Relaxed structures: VW2N3

One point defect at a time was put into VW2N3: N vacancy (next to 4 V and 2 W); N vacancy (next to 6 W); W vacancy (site 1 of 2). The perfect cell has 30 atoms. Its lattice was held, and the atoms relaxed.

VW2N3 (Amm2), relaxed in r2SCAN:
{"group": "Amm2", "cell": {"a": 2.797, "b": 2.833, "c": 14.635}, "sites": [["N", "2b", 0.5, 0, 0.2206], ["N", "2b", 0.5, 0, 0.5587], ["N", "2b", 0.5, 0, 0.8881], ["V", "2a", 0, 0, 0.6678], ["W", "2a", 0, 0, 0.0022], ["W", "2a", 0, 0, 0.3293]]}

A neutral N vacancy (next to 4 V and 2 W) in VW2N3 (Amm2), 30-atom cell, relaxed in r2SCAN:
29
Lattice="5.5935 2.8334 0 2.7967 -5.6668 0 -2.7967 -1.4167 -7.3176" pbc="T T T"
N 0.017 -4.266 -5.665
N 2.78 -4.234 -5.665
N 0 -1.417 -5.681
N 2.795 -1.413 -5.681
N 2.799 1.413 -5.681
W 1.413 -5.678 -4.809
W 1.384 -2.822 -4.809
W 4.195 -2.833 -4.8
W 1.432 0.006 -4.823
W 4.162 -0.006 -4.823
N 5.611 -2.853 -3.22
N -0.045 -2.839 -3.228
N 2.78 -2.814 -3.22
N 0.045 0.006 -3.228
V 1.398 -4.25 -2.459
V 4.163 -4.223 -2.449
V 1.376 -1.449 -2.447
V 4.227 -1.444 -2.449
V 4.217 1.449 -2.447
N 2.784 -4.247 -0.851
N 2.797 -1.408 -0.906
N 5.606 -1.42 -0.851
N 2.796 1.408 -0.906
N 5.593 1.417 -0.852
W 1.401 0.001 -0.057
W 4.192 -0.001 -0.057
W 1.406 -2.826 -0.026
W 4.195 -2.833 -0.026
W 6.984 -2.841 -0.026

A neutral N vacancy (next to 4 V and 2 W) in VW2N3 (Amm2), 30-atom cell, relaxed in PBE:
29
Lattice="5.6208 2.847 0 2.8104 -5.6939 0 -2.8104 -1.4235 -7.3537" pbc="T T T"
N 0.017 -4.287 -5.696
N 2.793 -4.254 -5.696
N 0 -1.423 -5.709
N 2.809 -1.418 -5.707
N 2.812 1.418 -5.707
W 1.433 0.006 -4.852
W 4.188 -0.006 -4.852
W 1.42 -5.705 -4.833
W 1.39 -2.836 -4.833
W 4.216 -2.847 -4.825
N -0.051 -2.852 -3.242
N 5.638 -2.866 -3.236
N 2.793 -2.827 -3.236
N 0.051 0.005 -3.242
V 1.405 -4.27 -2.471
V 4.183 -4.242 -2.459
V 1.381 -1.456 -2.457
V 4.248 -1.452 -2.459
V 4.24 1.456 -2.457
N 2.799 -4.266 -0.858
N 2.81 -1.413 -0.91
N 5.632 -1.428 -0.858
N 2.811 1.413 -0.91
N 5.621 1.423 -0.858
W 1.407 0.002 -0.055
W 4.214 -0.002 -0.055
W 7.02 -2.854 -0.025
W 1.411 -2.84 -0.025
W 4.216 -2.847 -0.027

A neutral N vacancy (next to 6 W) in VW2N3 (Amm2), 30-atom cell, relaxed in r2SCAN:
29
Lattice="5.5935 2.8334 0 2.7967 -5.6668 0 -2.7967 -1.4167 -7.3176" pbc="T T T"
N 2.832 -4.252 -5.69
N 0.011 -4.249 -5.681
N -0.035 -1.415 -5.69
N 2.785 -1.417 -5.681
W 1.374 -5.686 -4.839
W 4.224 -2.853 -4.841
W 1.398 -2.833 -4.823
W 1.423 0.019 -4.839
W 4.166 0.02 -4.841
N 0.018 -2.821 -3.23
N 2.778 -2.846 -3.23
N 5.59 -2.828 -3.238
N 0 0 -3.228
N 2.8 -0.006 -3.238
V 4.195 -4.253 -2.469
V 1.399 -4.241 -2.455
V 1.397 -1.426 -2.455
V 4.195 1.42 -2.469
V 4.195 -1.417 -2.446
N 2.794 -4.257 -0.85
N 2.814 -1.432 -0.843
N 5.577 -1.402 -0.843
N 2.797 1.417 -0.845
N 5.596 1.424 -0.85
W 1.398 -2.833 -0.017
W 4.201 -2.842 -0.023
W 7.019 -2.829 -0.008
W 1.371 -0.004 -0.008
W 4.19 0.009 -0.023

A neutral N vacancy (next to 6 W) in VW2N3 (Amm2), 30-atom cell, relaxed in PBE:
29
Lattice="5.6208 2.847 0 2.8104 -5.6939 0 -2.8104 -1.4235 -7.3537" pbc="T T T"
N 0.012 -4.271 -5.708
N 2.852 -4.272 -5.717
N -0.042 -1.422 -5.717
N 2.798 -1.422 -5.708
W 1.384 -5.711 -4.861
W 4.242 -2.865 -4.864
W 1.426 0.017 -4.861
W 4.189 0.018 -4.864
W 1.405 -2.847 -4.847
N 5.618 -2.844 -3.256
N 2.813 -0.003 -3.256
N 2.793 -2.859 -3.246
N 0.017 -2.835 -3.246
N 0 0 -3.243
V 1.405 -4.262 -2.466
V 4.215 -4.273 -2.481
V 1.405 -1.432 -2.466
V 4.216 -1.423 -2.46
V 4.216 1.426 -2.481
N 2.808 -4.278 -0.853
N 2.81 1.423 -0.851
N 5.623 1.431 -0.853
N 2.827 -1.438 -0.849
N 5.604 -1.409 -0.849
W 4.222 -2.856 -0.022
W 1.405 -2.847 -0.016
W 7.051 -2.843 -0.009
W 1.38 -0.004 -0.009
W 4.209 0.009 -0.022

A neutral W vacancy (site 1 of 2) in VW2N3 (Amm2), 30-atom cell, relaxed in r2SCAN:
29
Lattice="5.5935 2.8334 0 2.7967 -5.6668 0 -2.7967 -1.4167 -7.3176" pbc="T T T"
N 0 -4.25 -5.704
N 2.774 -4.256 -5.679
N 5.541 -4.249 -5.655
N 0.052 -1.417 -5.655
N 2.82 -1.411 -5.679
W 1.398 -5.672 -4.845
W 1.396 -2.824 -4.814
W 4.198 -2.843 -4.814
W 1.398 0 -4.801
W 4.196 0.005 -4.845
N -0.013 -2.84 -3.231
N 2.797 -2.833 -3.233
N 5.607 -2.827 -3.231
N 0.024 -0.003 -3.201
N 2.772 0.003 -3.201
V 4.198 -4.258 -2.455
V 1.405 -4.243 -2.462
V 1.396 -1.408 -2.455
V 4.188 -1.424 -2.462
V 4.195 1.417 -2.426
N 2.721 -4.207 -0.869
N 2.873 -1.459 -0.869
N 5.593 -1.417 -0.873
N 5.511 1.378 -0.849
N 2.879 1.455 -0.849
W 4.211 -2.859 -0.047
W 1.383 -2.808 -0.047
W 7.075 -2.819 -0.045
W 4.112 -0.014 -0.045

A neutral W vacancy (site 1 of 2) in VW2N3 (Amm2), 30-atom cell, relaxed in PBE:
29
Lattice="5.6208 2.847 0 2.8104 -5.6939 0 -2.8104 -1.4235 -7.3537" pbc="T T T"
N 0 -4.27 -5.733
N 2.786 -4.278 -5.707
N 5.571 -4.27 -5.685
N 0.049 -1.424 -5.685
N 2.835 -1.416 -5.707
W 1.405 -5.7 -4.867
W 4.216 0.006 -4.867
W 4.218 -2.857 -4.838
W 1.403 -2.837 -4.838
W 1.405 0 -4.824
N -0.013 -2.853 -3.247
N 2.81 -2.847 -3.248
N 5.634 -2.841 -3.247
N 0.025 -0.003 -3.214
N 2.785 0.003 -3.214
V 1.412 -4.262 -2.476
V 4.218 -4.276 -2.467
V 1.402 -1.417 -2.467
V 4.209 -1.431 -2.476
V 4.216 1.423 -2.439
N 2.736 -4.228 -0.872
N 2.885 -1.466 -0.872
N 5.621 -1.423 -0.879
N 5.541 1.385 -0.853
N 2.891 1.462 -0.853
W 4.232 -2.872 -0.048
W 1.389 -2.822 -0.048
W 7.111 -2.833 -0.045
W 4.131 -0.014 -0.045
